Relaxed structures from a DFT study of C on O's site in YOF (R-3m)

They can include metastable forms and reference structures, such as a clean host or a free molecule. Learned potentials proposed many of the starting structures, and made any amorphous part.

A periodic cell (CF44O43Y44, charge +6), relaxed in r2SCAN:
132
Lattice="-1.8981 -1.0959 12.5995 -11.3886 2.1917 -6.2998 3.7962 -10.9587 -6.2998" pbc="T T T"
O -4.676 -8.996 -9.896
C -5.869 -8.892 -9.416
O -6.231 -7.708 -9.011
O -7.59 -4.394 -8.588
Y -5.703 -5.355 -8.016
Y -3.534 -8.93 -7.748
Y -7.844 -8.767 -7.625
F -4.032 -6.779 -7.202
F -7.487 -6.675 -6.974
F -9.491 -3.325 -6.962
F -1.783 -9.925 -6.917
F -1.994 -5.582 -5.705
F -3.74 -8.81 -5.556
F -0.043 -8.749 -5.611
F -9.408 -5.526 -5.637
F -5.67 -5.479 -5.622
F -7.583 -2.241 -5.574
F -9.855 1.397 -5.648
F -7.634 -8.819 -5.482
Y 1.688 -9.736 -4.63
Y -0.06 -6.566 -4.594
Y -1.929 -9.899 -4.491
Y -3.789 -6.582 -4.538
Y -7.557 -6.547 -4.504
Y -9.467 -3.383 -4.535
Y -5.652 -3.346 -4.514
Y -7.537 -0.217 -4.53
O 1.881 -7.584 -4.068
O -5.677 -7.695 -4.015
O -1.897 -7.693 -3.992
O -3.781 -4.416 -3.981
O -9.488 -1.174 -3.975
O -5.663 -1.159 -3.992
O -7.578 -4.371 -3.934
O -10.54 1.152 -3.09
O 1.979 -9.927 -2.373
O -5.705 -9.873 -2.255
O -1.921 -9.898 -2.264
O -3.765 -6.577 -2.294
O 0.012 -6.611 -2.305
O -7.568 -6.548 -2.28
O -1.908 -3.31 -2.275
O -3.77 -0.036 -2.305
O -9.533 -3.299 -2.159
O -5.632 -3.332 -2.198
O -7.471 -0.04 -2.244
Y -9.499 -7.686 -1.795
Y -5.628 -7.655 -1.797
Y 1.894 -7.64 -1.76
Y -1.874 -7.682 -1.745
Y -7.557 -4.409 -1.661
Y -3.743 -4.42 -1.686
Y -0.031 -4.448 -1.749
Y -9.303 -1.167 -1.699
Y -5.583 -1.181 -1.67
Y -1.879 -1.124 -1.74
F -11.417 -0.507 -1.435
F -7.552 -8.647 -0.834
F -3.724 -8.771 -0.681
F 0.062 -8.809 -0.723
F -0.049 -2.279 -0.695
F -7.554 -2.185 -0.657
F -9.463 1.332 -0.731
F -9.51 -5.635 -0.594
F -5.665 -5.58 -0.576
F -1.891 -5.504 -0.639
F -3.631 -2.088 -0.525
F -9.6 -1.129 0.597
F 0.041 -11.005 0.682
F -1.804 -7.655 0.691
F 0.019 -4.46 0.692
F -7.595 -4.343 0.706
F -5.691 -1.128 0.733
F -9.558 -7.924 0.805
F -5.539 -7.842 0.766
F -3.736 -4.322 0.763
F -1.495 -0.86 1.017
Y -7.524 -8.385 1.289
Y 0.056 -2.411 1.509
Y 0.073 -8.812 1.682
Y -3.541 -8.671 1.659
Y -9.518 -5.379 1.737
Y -1.832 -5.467 1.782
Y -5.617 -5.374 1.765
Y -11.419 -2.194 1.848
Y -7.606 -2.194 1.777
Y -3.81 -2.171 1.803
Y -9.506 1.062 1.797
O -1.83 -9.9 2.237
O -7.558 -6.499 2.233
O 1.931 -9.89 2.295
O 0.033 -6.621 2.301
O -3.721 -6.54 2.312
O -9.514 -3.272 2.34
O -5.697 -3.264 2.348
O -11.399 -0.02 2.338
O -7.639 -0.027 2.319
O -3.821 0.002 2.313
O -1.783 -3.219 2.41
O -3.858 -8.883 3.89
O 0.01 -8.827 3.965
O -5.697 -5.487 4.032
O -1.853 -5.488 4.091
O -11.42 -2.205 4.055
O -7.643 -2.185 4.071
O -3.881 -2.186 4.074
Y -1.849 -9.918 4.511
Y 0 -6.712 4.545
Y -3.808 -6.617 4.552
Y -2.131 -3.377 4.646
Y -9.527 -3.287 4.617
Y -5.773 -3.276 4.626
Y -11.401 -0.012 4.577
Y -7.635 0.001 4.597
Y -3.867 -0.002 4.593
F -0.057 -10.975 5.621
F -1.926 -7.748 5.554
F -7.614 -4.406 5.628
F -3.85 -4.446 5.633
F -1.98 -1.164 5.624
F -5.839 -1.021 5.74
F -9.607 -1.088 5.751
F -0.002 -6.305 6.814
F -1.823 -3.405 6.936
F -5.688 -3.308 6.996
F -8.002 0.229 7.284
Y -3.817 -4.425 8.053
Y -5.648 -1.159 8.057
Y -1.913 -1.144 8.113
O -1.934 -5.519 8.597
O -3.77 -2.245 8.602
O -1.907 -1.113 10.35

A periodic cell (CF22O21Y22, charge +1, atomic moments summing to 0.7 μB), relaxed in r2SCAN:
66
Lattice="7.5924 -6.5752 0 -7.5924 -2.1917 6.2998 -1.8981 -7.6711 -6.2998" pbc="T T T"
F 0.084 -8.772 -5.701
Y 1.897 -9.859 -4.579
Y 3.83 -13.145 -4.54
Y -1.86 -9.847 -4.51
O 3.781 -10.993 -4.031
O 0.017 -10.925 -3.985
O 1.895 -7.619 -3.959
C -1.61 -7.509 -3.762
O -0.658 -6.897 -2.849
O -0.009 -13.129 -2.32
O -5.674 -9.862 -2.315
O 1.931 -9.881 -2.294
O 5.668 -9.855 -2.304
O -1.917 -9.917 -2.219
O -3.843 -6.573 -2.222
Y -5.716 -7.655 -1.786
Y -3.807 -11 -1.727
Y 0.001 -10.961 -1.718
Y 3.804 -10.984 -1.731
Y 1.992 -7.769 -1.716
Y 5.729 -7.647 -1.719
Y -0.037 -4.262 -1.748
Y -2.107 -7.805 -1.497
F 1.556 -5.672 -0.965
F -7.566 -8.744 -0.797
F -5.644 -12.066 -0.696
F -1.906 -12.062 -0.68
F 1.863 -12.016 -0.674
F 3.833 -8.756 -0.67
F 0.014 -8.622 -0.714
F -1.771 -5.542 -0.698
F -0.01 -2.189 -0.704
F -3.891 -8.859 -0.613
F -1.844 -14.194 0.624
F -5.604 -7.599 0.612
F 3.658 -4.422 0.603
F -3.792 -10.974 0.738
F -0.016 -10.908 0.676
F 1.952 -7.644 0.68
F -3.74 -4.404 0.65
F 0.062 -4.342 0.678
F -1.929 -7.703 0.791
F 5.809 -7.622 0.753
Y -7.439 -8.667 1.454
Y -1.903 -12.053 1.719
Y 0.025 -8.762 1.743
Y 3.838 -8.751 1.738
Y -5.66 -5.451 1.724
Y -1.88 -5.466 1.728
Y 1.887 -5.469 1.736
Y -3.777 -8.775 1.796
O -1.884 -9.866 2.32
O 1.934 -9.854 2.264
O -7.54 -6.562 2.304
O -3.8 -6.572 2.303
O 0.006 -6.568 2.27
O 3.819 -6.549 2.274
O -1.867 -3.291 2.291
O 0.021 -8.76 4.001
O -5.689 -5.458 4.027
O -1.9 -5.498 3.988
O -3.774 -8.772 4.054
Y -0.012 -6.562 4.546
Y -5.664 -3.284 4.539
Y -3.789 -6.565 4.552
F -1.889 -7.65 5.643

A periodic cell (CF22O21Y22, charge +6), relaxed in HSE06:
66
Lattice="7.5924 -6.5752 0 -7.5924 -2.1917 6.2998 -1.8981 -7.6711 -6.2998" pbc="T T T"
F -0.259 -8.596 -5.373
Y 3.454 -13.183 -5.097
Y 1.666 -9.627 -4.595
O 1.95 -14.195 -4.004
O 0.061 -10.997 -3.985
O 1.78 -7.528 -3.94
O 4.37 -11.737 -3.55
O -1.606 -6.712 -3.291
C -2.754 -6.247 -3.036
O 2.116 -9.858 -2.407
O -1.778 -9.777 -2.387
O -5.603 -9.834 -2.271
O 5.68 -9.781 -2.333
O -3.535 -6.945 -2.306
O 0.058 -13.166 -2.245
Y -3.718 -10.948 -1.772
Y 0.119 -11.009 -1.74
Y 2.101 -7.765 -1.694
Y -5.705 -7.707 -1.729
Y -0.051 -4.216 -1.745
F 0.361 -6.424 -1.599
Y 3.875 -10.729 -1.443
Y -1.685 -7.941 -1.306
F 2.111 -12.071 -0.822
F -1.854 -11.943 -0.677
F 0.2 -8.881 -0.665
F -7.497 -8.772 -0.718
F -1.947 -5.508 -0.739
F 0.011 -2.197 -0.696
F -5.732 -11.929 -0.595
F 3.965 -8.665 -0.568
F -3.595 -8.966 -0.493
F 3.597 -4.48 0.463
F -1.952 -14.351 0.593
F -5.609 -7.624 0.616
F 1.985 -7.486 0.61
F 0.171 -4.46 0.585
F 0.128 -11.021 0.693
F -1.779 -7.664 0.822
F -3.755 -4.321 0.756
F -1.565 -0.927 0.853
F -3.825 -11.452 1.135
Y -7.466 -8.563 1.488
Y -1.727 -11.972 1.692
Y 0.047 -2.41 1.683
Y 3.858 -8.768 1.829
Y -3.775 -8.735 1.823
Y 0.111 -8.742 1.806
Y -1.84 -5.491 1.752
Y 1.884 -5.511 1.847
Y -5.627 -5.443 1.759
O -1.832 -9.829 2.261
O 1.987 -9.834 2.327
O -7.524 -6.58 2.327
O -3.744 -6.56 2.251
O 0.041 -6.558 2.334
O -1.827 -3.305 2.275
O 0.077 -8.748 4.018
O -5.677 -5.506 4.045
O -1.862 -5.418 4.003
O -3.811 -8.71 4.061
Y -3.727 -6.453 4.434
Y -1.803 -9.809 4.468
Y 0.031 -6.543 4.545
Y -5.65 -3.274 4.548
F -1.919 -7.649 5.404

A periodic cell (CF22O21Y22, charge +5, net moment 1 μB), relaxed in HSE06:
66
Lattice="7.5924 -6.5752 0 -7.5924 -2.1917 6.2998 -1.8981 -7.6711 -6.2998" pbc="T T T"
F 0.046 -8.812 -5.595
Y 3.603 -13.028 -4.823
Y 1.868 -9.799 -4.499
O -1.942 -7.498 -4.481
O 3.743 -11.017 -3.988
O 1.954 -14.176 -3.929
O 1.798 -7.602 -3.869
O -0.052 -10.92 -3.806
C -2.23 -7.684 -3.201
O -2.109 -8.96 -2.726
O -3.261 -6.964 -2.641
O -5.616 -9.856 -2.273
O 5.718 -9.811 -2.323
O 2.012 -9.86 -2.246
O 3.759 -6.522 -2.155
O 0.087 -13.191 -2.143
Y -3.815 -10.93 -1.668
Y 3.906 -10.866 -1.737
Y -5.623 -7.756 -1.722
Y 5.731 -7.62 -1.713
F 0.227 -6.476 -1.713
Y -0.025 -4.212 -1.743
Y 0.281 -11.083 -1.606
Y 2.062 -7.792 -1.64
Y -1.684 -7.608 -0.999
F 2.251 -12.19 -0.885
F -1.801 -11.379 -0.842
F -5.614 -12.02 -0.655
F -7.482 -8.802 -0.671
F 3.857 -8.814 -0.673
F -0.006 -2.176 -0.708
F 0.024 -8.89 -0.597
F -1.903 -5.457 -0.632
F -3.617 -8.689 -0.526
F -1.826 -13.95 0.528
F 1.957 -7.472 0.628
F 3.549 -4.452 0.573
F 0.257 -4.449 0.57
F 0.178 -11.105 0.748
F 5.662 -7.669 0.674
F -5.623 -7.638 0.703
F -3.832 -10.929 0.821
F -3.728 -4.357 0.763
F -1.816 -7.63 1.086
Y -7.467 -8.664 1.542
Y 0.073 -2.304 1.538
Y -1.879 -12 1.738
Y 3.895 -8.761 1.769
Y -5.598 -5.477 1.831
Y -3.804 -8.757 1.892
Y 0.103 -8.788 1.902
Y 1.915 -5.471 1.932
Y -1.84 -5.418 1.889
O -1.857 -9.841 2.351
O 1.991 -9.847 2.355
O -7.556 -6.677 2.393
O 0.074 -6.551 2.38
O -3.729 -6.536 2.373
O -1.735 -3.267 2.355
O 0.071 -8.768 4.086
O -5.661 -5.521 4.104
O -1.81 -5.403 4.101
Y 0.057 -6.595 4.584
Y -3.69 -6.479 4.562
Y -5.613 -3.291 4.595
F -1.866 -7.616 5.575

A periodic cell (CF22O21Y22, charge +4), relaxed in HSE06:
66
Lattice="7.5924 -6.5752 0 -7.5924 -2.1917 6.2998 -1.8981 -7.6711 -6.2998" pbc="T T T"
F -0.25 -8.625 -5.423
Y 3.604 -13.029 -4.878
Y -1.887 -10.039 -4.581
Y 1.849 -9.787 -4.512
O 1.964 -14.176 -3.951
O 0.037 -10.984 -3.989
O 3.709 -10.999 -4.031
O 1.786 -7.576 -3.869
C -2.072 -6.774 -3.425
O -0.931 -6.804 -2.809
O -3.132 -6.782 -2.646
O -0.025 -13.171 -2.285
O -5.667 -9.886 -2.297
O 5.678 -9.879 -2.329
O -1.864 -9.778 -2.317
O 1.957 -9.87 -2.24
Y 0.049 -11.014 -1.757
Y -5.795 -7.756 -1.769
Y 5.771 -7.672 -1.771
Y -3.815 -10.993 -1.725
Y 3.853 -10.893 -1.733
Y -0.027 -4.255 -1.742
Y 2.104 -7.773 -1.631
Y -1.885 -7.975 -1.156
F 2.195 -12.248 -0.971
F 1.471 -5.741 -1.015
F -7.544 -8.794 -0.757
F -1.91 -11.943 -0.713
F -3.857 -8.697 -0.651
F -0.009 -2.229 -0.699
F -5.773 -12 -0.584
F 3.936 -8.767 -0.649
F 0.113 -8.629 -0.641
F -1.844 -5.624 -0.636
F -1.871 -14.179 0.527
F 3.596 -4.501 0.513
F 0.144 -10.995 0.592
F -5.699 -7.637 0.647
F 2.036 -7.642 0.731
F -3.788 -4.388 0.657
F 0.045 -4.382 0.694
F -3.852 -10.902 0.752
F -1.665 -0.978 0.849
F -1.906 -7.757 0.949
Y -7.484 -8.624 1.474
Y -1.908 -12.063 1.701
Y 0.083 -8.798 1.826
Y 3.851 -8.776 1.775
Y -5.66 -5.462 1.75
Y -1.921 -5.488 1.765
Y 1.872 -5.516 1.769
Y -3.824 -8.802 1.854
O -1.84 -9.921 2.297
O 1.96 -9.867 2.322
O -7.572 -6.598 2.318
O -3.823 -6.596 2.294
O -0.003 -6.581 2.288
O -1.872 -3.323 2.311
O -3.744 -8.796 4.048
O 0.043 -8.768 4.024
O -5.707 -5.473 4.011
O -1.951 -5.465 4.021
Y -3.827 -6.56 4.505
Y -0.04 -6.556 4.517
Y -5.669 -3.311 4.556
F -1.916 -7.669 5.527

A periodic cell (CF22O21Y22, charge +3, net moment 1 μB), relaxed in HSE06:
66
Lattice="7.5924 -6.5752 0 -7.5924 -2.1917 6.2998 -1.8981 -7.6711 -6.2998" pbc="T T T"
F -0.207 -8.654 -5.474
Y 3.676 -13.043 -4.817
Y -1.891 -9.979 -4.548
Y 1.852 -9.797 -4.522
O 3.715 -10.961 -4.069
O 0.035 -10.972 -3.99
O 1.975 -14.186 -3.94
O 1.788 -7.593 -3.874
C -1.988 -6.889 -3.396
O -0.808 -6.593 -2.676
O -3.15 -6.63 -2.616
O -0.024 -13.178 -2.296
O -5.68 -9.903 -2.292
O -1.86 -9.854 -2.276
O 5.676 -9.884 -2.342
O 1.96 -9.89 -2.247
Y 0.057 -11.026 -1.756
Y 3.875 -10.954 -1.766
Y -5.787 -7.767 -1.76
Y 5.758 -7.685 -1.767
Y -0.057 -4.327 -1.777
Y -3.817 -11.005 -1.721
Y 2.088 -7.784 -1.647
Y -1.884 -7.947 -1.271
F 1.547 -5.712 -0.959
F 2.164 -12.249 -0.938
F -1.909 -11.993 -0.695
F -7.556 -8.793 -0.749
F 3.922 -8.769 -0.659
F -3.862 -8.692 -0.682
F 0.112 -8.624 -0.656
F -0.02 -2.245 -0.71
F -5.772 -12.032 -0.6
F -1.879 -5.537 -0.566
F -1.89 -14.214 0.536
F 3.636 -4.503 0.546
F 0.139 -10.961 0.579
F -3.859 -10.883 0.717
F -5.706 -7.664 0.667
F 2.028 -7.651 0.736
F -3.82 -4.369 0.672
F 0.055 -4.361 0.715
F 5.886 -7.582 0.809
F -1.912 -7.752 0.881
Y -7.54 -8.638 1.529
Y -1.912 -12.06 1.693
Y -5.663 -5.462 1.745
Y -3.824 -8.789 1.831
Y 0.061 -8.794 1.807
Y 3.84 -8.78 1.774
Y -1.916 -5.481 1.761
Y 1.878 -5.505 1.758
O -1.854 -9.913 2.289
O 1.937 -9.866 2.326
O -7.575 -6.551 2.266
O -3.815 -6.593 2.293
O -0.006 -6.583 2.281
O -1.874 -3.309 2.316
O -3.753 -8.8 4.032
O 0.028 -8.773 4.018
O -5.715 -5.497 4.003
O -1.947 -5.476 4.026
Y -3.833 -6.575 4.518
Y -0.039 -6.57 4.517
Y -5.692 -3.33 4.559
F -1.917 -7.683 5.542

A periodic cell (CF22O21Y22, charge +2, net moment 2 μB), relaxed in HSE06:
66
Lattice="7.5924 -6.5752 0 -7.5924 -2.1917 6.2998 -1.8981 -7.6711 -6.2998" pbc="T T T"
F 0.039 -8.706 -5.65
Y 3.729 -13.108 -4.59
Y -1.886 -9.929 -4.53
Y 1.876 -9.826 -4.547
O 3.757 -10.988 -4.032
O 0.008 -10.927 -3.978
O 1.87 -7.58 -3.915
C -1.687 -7.522 -3.819
O -0.795 -6.99 -2.976
O -0.017 -13.117 -2.311
O 1.936 -9.88 -2.285
O 5.671 -9.862 -2.303
O -5.661 -9.846 -2.313
O -3.794 -6.615 -2.26
O -1.929 -9.855 -2.248
Y 3.81 -11.001 -1.751
Y -5.709 -7.641 -1.801
Y -3.811 -10.994 -1.725
Y 0.004 -10.951 -1.727
Y 2.051 -7.784 -1.668
Y 5.745 -7.647 -1.716
Y -0.016 -4.213 -1.733
Y -2.118 -7.812 -1.397
F 1.491 -5.709 -1.037
F -7.538 -8.72 -0.787
F -5.654 -12.042 -0.664
F -1.912 -12.039 -0.674
F 1.884 -12.027 -0.699
F 3.853 -8.778 -0.657
F 0.008 -8.575 -0.732
F -1.71 -5.591 -0.728
F -0.002 -2.184 -0.686
F -3.879 -8.855 -0.587
F -5.598 -7.592 0.626
F -3.72 -4.432 0.641
F 3.627 -4.442 0.591
F -1.825 -14.226 0.66
F -0.001 -10.905 0.679
F 1.956 -7.64 0.693
F 0.062 -4.353 0.687
F -3.801 -10.956 0.789
F -1.936 -7.712 0.807
F 5.795 -7.625 0.773
Y -7.371 -8.617 1.421
Y -1.904 -12.052 1.739
Y -5.644 -5.437 1.743
Y -3.767 -8.783 1.849
Y 0.04 -8.768 1.779
Y 3.841 -8.753 1.752
Y -1.89 -5.479 1.759
Y 1.868 -5.475 1.767
O -1.864 -9.87 2.341
O 1.949 -9.848 2.279
O -7.52 -6.588 2.327
O -3.799 -6.575 2.323
O -0.003 -6.575 2.294
O 3.794 -6.542 2.283
O -1.872 -3.311 2.304
O 0.038 -8.756 4.018
O -1.905 -5.49 4.002
O -5.675 -5.433 4.033
O -3.751 -8.772 4.081
Y -0.015 -6.556 4.55
Y -5.645 -3.267 4.545
Y -3.786 -6.553 4.552
F -1.882 -7.639 5.649

A periodic cell (CF22O21Y22, charge +1, net moment 1 μB), relaxed in HSE06:
66
Lattice="7.5924 -6.5752 0 -7.5924 -2.1917 6.2998 -1.8981 -7.6711 -6.2998" pbc="T T T"
F -0.111 -8.694 -5.515
Y 3.639 -13.066 -4.846
Y 1.852 -9.82 -4.554
Y -1.929 -9.843 -4.516
O -0.028 -10.962 -4.019
O 3.749 -10.964 -3.993
O 1.889 -7.642 -4.004
C -2.181 -7.508 -3.766
O -3.176 -6.996 -2.866
O -0.02 -13.163 -2.276
O -5.707 -9.879 -2.313
O 1.883 -9.84 -2.3
O 5.711 -9.846 -2.31
O -1.863 -9.92 -2.229
O 0.06 -6.571 -2.204
Y 0.019 -10.998 -1.762
Y 3.829 -10.825 -1.763
Y 5.718 -7.67 -1.78
Y -3.799 -10.953 -1.732
Y -5.789 -7.771 -1.742
Y 1.944 -7.647 -1.738
Y -0.002 -4.381 -1.723
Y -1.681 -7.797 -1.508
F 2.264 -12.259 -1.019
F -5.755 -11.994 -0.674
F -1.927 -12.045 -0.682
F -7.579 -8.783 -0.702
F 3.785 -8.781 -0.747
F -3.807 -8.641 -0.703
F -2.059 -5.545 -0.733
F 1.926 -5.469 -0.682
F 0.002 -2.191 -0.666
F 0.095 -8.845 -0.587
F -1.92 -14.199 0.612
F 0.143 -11.121 0.579
F 5.588 -7.661 0.598
F 3.721 -4.303 0.607
F -3.823 -10.928 0.677
F 1.935 -7.653 0.708
F -5.747 -7.629 0.683
F -0.068 -4.419 0.656
F -3.846 -4.337 0.689
F -1.863 -7.673 0.787
Y -1.893 -12.079 1.712
Y -3.801 -8.767 1.732
Y 3.788 -8.754 1.743
Y -1.921 -5.454 1.746
Y 1.861 -5.468 1.734
Y 0.031 -8.756 1.785
Y -7.62 -8.747 1.807
Y -5.698 -5.489 1.764
O -1.855 -9.897 2.245
O 1.886 -9.864 2.318
O -7.615 -6.59 2.327
O -3.808 -6.569 2.276
O -0.007 -6.557 2.302
O 3.776 -6.509 2.323
O -1.901 -3.257 2.297
O -3.774 -8.766 3.969
O -0.001 -8.754 4.017
O -5.715 -5.483 3.992
O -1.93 -5.442 3.993
Y -3.824 -6.557 4.512
Y -0.019 -6.548 4.548
Y -5.717 -3.298 4.571
F -1.933 -7.638 5.498

A periodic cell (CF22O21Y22, net moment 2 μB), relaxed in HSE06:
66
Lattice="7.5924 -6.5752 0 -7.5924 -2.1917 6.2998 -1.8981 -7.6711 -6.2998" pbc="T T T"
F 0.09 -8.817 -5.692
Y -1.874 -9.966 -4.593
Y 1.886 -9.847 -4.566
Y 3.679 -13.091 -4.547
C -1.891 -7.676 -4.064
O 0.001 -10.987 -4.003
O 3.773 -10.927 -4.003
O 1.934 -7.657 -4.003
O -0.012 -13.15 -2.289
O -5.681 -9.855 -2.304
O 5.694 -9.867 -2.3
O -1.904 -9.846 -2.317
O 1.874 -9.849 -2.307
O -0.011 -6.561 -2.314
O -3.839 -6.538 -2.269
Y 0.001 -4.385 -1.761
Y -3.788 -10.957 -1.749
Y -0.011 -10.949 -1.744
Y 3.781 -10.94 -1.74
Y -5.702 -7.661 -1.739
Y -1.921 -7.659 -1.682
Y 1.889 -7.666 -1.74
Y 5.696 -7.673 -1.728
F -5.643 -12.063 -0.723
F -1.899 -12.037 -0.692
F 1.873 -12.026 -0.683
F -7.57 -8.759 -0.684
F -3.786 -8.767 -0.689
F -0.016 -8.751 -0.684
F 3.77 -8.775 -0.703
F -1.905 -5.48 -0.682
F 1.892 -5.487 -0.702
F 0.003 -2.212 -0.685
F -1.895 -14.228 0.693
F -3.786 -10.946 0.689
F -0.004 -10.942 0.692
F -1.899 -7.674 0.698
F 1.893 -7.675 0.685
F 5.655 -7.696 0.658
F -5.644 -7.648 0.669
F -3.796 -4.381 0.691
F 0.001 -4.419 0.677
F 3.744 -4.36 0.671
Y -1.897 -12.058 1.741
Y 3.807 -8.767 1.739
Y -7.474 -8.736 1.708
Y -5.681 -5.458 1.739
Y 1.875 -5.5 1.746
Y -3.767 -8.77 1.753
Y 0.01 -8.775 1.757
Y -1.903 -5.493 1.751
O -1.886 -9.863 2.306
O 1.907 -9.855 2.295
O -7.567 -6.556 2.283
O -3.792 -6.575 2.302
O -0.005 -6.589 2.305
O 3.763 -6.573 2.299
O -1.895 -3.312 2.289
O -3.788 -8.769 4.01
O 0.007 -8.773 4.022
O -5.688 -5.475 4.003
O -1.885 -5.489 4.001
Y -3.793 -6.574 4.556
Y -0.002 -6.578 4.576
Y -5.675 -3.289 4.56
F -1.911 -7.66 5.628

A periodic cell (CF22O21Y22, charge -1, net moment 1 μB), relaxed in HSE06:
66
Lattice="7.5924 -6.5752 0 -7.5924 -2.1917 6.2998 -1.8981 -7.6711 -6.2998" pbc="T T T"
F 0.091 -8.819 -5.694
Y 1.883 -9.849 -4.556
Y 3.754 -13.123 -4.524
Y -1.901 -9.904 -4.55
O 0.008 -10.983 -4
O 3.791 -10.922 -3.998
C -1.897 -7.666 -4.015
O 1.932 -7.662 -4
O -0.008 -13.152 -2.285
O -5.697 -9.862 -2.298
O -1.899 -9.911 -2.277
O 1.882 -9.858 -2.306
O 5.697 -9.852 -2.29
O 0.075 -6.527 -2.251
O -3.883 -6.528 -2.249
Y -1.903 -7.646 -1.793
Y -3.787 -10.957 -1.747
Y -0.007 -10.949 -1.742
Y 3.785 -10.946 -1.744
Y -5.703 -7.67 -1.733
Y 1.902 -7.667 -1.741
Y 5.696 -7.67 -1.733
Y 0.006 -4.375 -1.739
F -5.638 -12.069 -0.726
F -1.903 -12.043 -0.684
F 1.857 -12.013 -0.654
F -7.581 -8.766 -0.678
F -3.791 -8.772 -0.701
F 0.001 -8.76 -0.69
F 3.757 -8.785 -0.708
F -1.91 -5.475 -0.705
F 1.944 -5.47 -0.67
F 0.006 -2.196 -0.683
F -1.889 -14.188 0.635
F 5.613 -7.719 0.611
F -3.791 -10.945 0.685
F -0.019 -10.938 0.698
F -1.899 -7.666 0.694
F 1.895 -7.676 0.686
F -5.645 -7.638 0.669
F -3.793 -4.387 0.686
F -0.003 -4.439 0.661
F 3.774 -4.349 0.679
Y -1.899 -12.061 1.746
Y -3.78 -8.764 1.739
Y 0 -8.769 1.739
Y 3.807 -8.762 1.744
Y -5.685 -5.465 1.744
Y -1.894 -5.494 1.738
Y 1.894 -5.485 1.746
Y -7.553 -8.737 1.772
O -1.895 -9.858 2.297
O 1.899 -9.858 2.29
O -3.792 -6.569 2.304
O 0.005 -6.586 2.298
O 3.767 -6.582 2.3
O -7.576 -6.537 2.3
O -1.916 -3.316 2.296
O -3.782 -8.763 4.004
O 0.006 -8.772 4.009
O -5.68 -5.472 4.012
O -1.877 -5.493 3.995
Y -3.783 -6.573 4.562
Y 0.005 -6.577 4.573
Y -5.684 -3.285 4.567
F -1.902 -7.666 5.618

A periodic cell (CF22O21Y22, charge -2), relaxed in HSE06:
66
Lattice="7.5924 -6.5752 0 -7.5924 -2.1917 6.2998 -1.8981 -7.6711 -6.2998" pbc="T T T"
F 0.144 -8.846 -5.719
Y 1.893 -9.863 -4.554
Y 3.842 -13.174 -4.538
Y -1.896 -9.802 -4.544
O 0.02 -10.978 -3.999
O 3.801 -10.922 -3.992
C -1.898 -7.666 -4.023
O 1.933 -7.678 -4.001
O -0.005 -13.151 -2.288
O -5.704 -9.868 -2.298
O 1.88 -9.865 -2.306
O 5.693 -9.852 -2.282
O -1.901 -9.948 -2.243
O -3.901 -6.52 -2.222
O 0.091 -6.514 -2.222
Y -3.78 -10.959 -1.757
Y -0.017 -10.95 -1.75
Y -1.902 -7.666 -1.835
Y 1.892 -7.668 -1.755
Y 3.781 -10.959 -1.748
Y -5.695 -7.668 -1.74
Y 5.695 -7.673 -1.732
Y 0.003 -4.384 -1.735
F -5.619 -12.083 -0.747
F -1.902 -12.041 -0.697
F -7.589 -8.77 -0.697
F -3.803 -8.781 -0.693
F 0.006 -8.767 -0.683
F 3.733 -8.794 -0.725
F -1.915 -5.467 -0.687
F 1.963 -5.466 -0.667
F 0.005 -2.187 -0.697
F 1.84 -12.01 -0.646
F -1.89 -14.113 0.604
F 5.556 -7.745 0.586
F -3.788 -10.952 0.681
F -0.027 -10.937 0.704
F 1.89 -7.675 0.685
F -5.649 -7.636 0.669
F -3.807 -4.389 0.69
F 0.007 -4.439 0.66
F 3.784 -4.348 0.671
F -1.899 -7.669 0.758
Y -1.902 -12.066 1.749
Y -3.798 -8.765 1.735
Y -0.009 -8.764 1.735
Y 3.802 -8.761 1.744
Y -5.702 -5.481 1.745
Y -1.885 -5.482 1.73
Y 1.911 -5.469 1.742
Y -7.642 -8.79 1.762
O -1.903 -9.862 2.302
O 1.889 -9.865 2.291
O -3.798 -6.564 2.307
O 0.019 -6.579 2.297
O 3.764 -6.591 2.301
O -7.587 -6.533 2.308
O -1.927 -3.311 2.292
O -3.783 -8.761 3.999
O 0.001 -8.771 3.995
O -5.68 -5.475 4.014
O -1.87 -5.5 3.982
Y -3.779 -6.572 4.564
Y 0.01 -6.576 4.571
Y -5.69 -3.287 4.566
F -1.896 -7.667 5.598

A periodic cell (CF22O21Y22, charge +6), relaxed in DD-RSH-CAM:
66
Lattice="7.5924 -6.5752 0 -7.5924 -2.1917 6.2998 -1.8981 -7.6711 -6.2998" pbc="T T T"
F -0.256 -8.594 -5.312
Y 3.584 -13.172 -5.184
Y 1.702 -9.666 -4.593
O 2.105 -14.146 -3.952
O 0.09 -10.997 -3.972
O 1.865 -7.556 -4.006
O 4.132 -11.884 -3.413
O -2.099 -7.03 -3.433
C -3.02 -6.356 -2.877
O -1.749 -9.808 -2.392
O 2.111 -9.834 -2.383
O 5.663 -9.789 -2.372
O -5.581 -9.807 -2.276
O 0.092 -13.176 -2.242
F 0.172 -6.546 -2.029
Y -3.695 -10.954 -1.799
O -3.538 -6.761 -1.797
Y -0.061 -4.196 -1.753
Y 0.144 -11.013 -1.734
Y -5.717 -7.704 -1.679
Y 2.092 -7.746 -1.733
Y 3.87 -10.734 -1.411
Y -1.674 -8.001 -1.327
F 2.019 -11.983 -0.717
F -1.809 -11.929 -0.697
F -7.508 -8.778 -0.654
F -1.778 -5.323 -0.659
F 0.026 -2.19 -0.724
F -5.761 -11.908 -0.613
F 0.225 -8.837 -0.649
F 3.936 -8.658 -0.605
F -3.507 -9.114 -0.415
F 3.656 -4.506 0.448
F 2.036 -7.369 0.542
F -1.953 -14.303 0.625
F -5.62 -7.623 0.648
F 0.321 -4.437 0.553
F 5.977 -7.544 0.72
F 0.104 -10.959 0.752
F -1.765 -7.612 0.79
F -3.741 -4.293 0.774
F -3.817 -11.992 1.117
Y -7.478 -8.597 1.582
Y -1.715 -11.956 1.673
Y -1.81 -5.47 1.737
Y -5.623 -5.402 1.748
Y 0.078 -2.409 1.661
Y 0.101 -8.719 1.803
Y 3.906 -8.723 1.819
Y -3.772 -8.642 1.822
Y 1.974 -5.499 1.853
O -1.884 -9.806 2.241
O 2.003 -9.771 2.305
O -7.546 -6.595 2.327
O -3.73 -6.5 2.254
O 0.087 -6.533 2.325
O -1.795 -3.284 2.254
O 0.071 -8.747 3.996
O -5.677 -5.475 4.014
O -1.837 -5.401 3.987
O -3.834 -8.662 4.057
Y -1.827 -9.809 4.448
Y -3.718 -6.406 4.441
Y 0.051 -6.529 4.529
Y -5.642 -3.248 4.522
F -1.88 -7.626 5.322
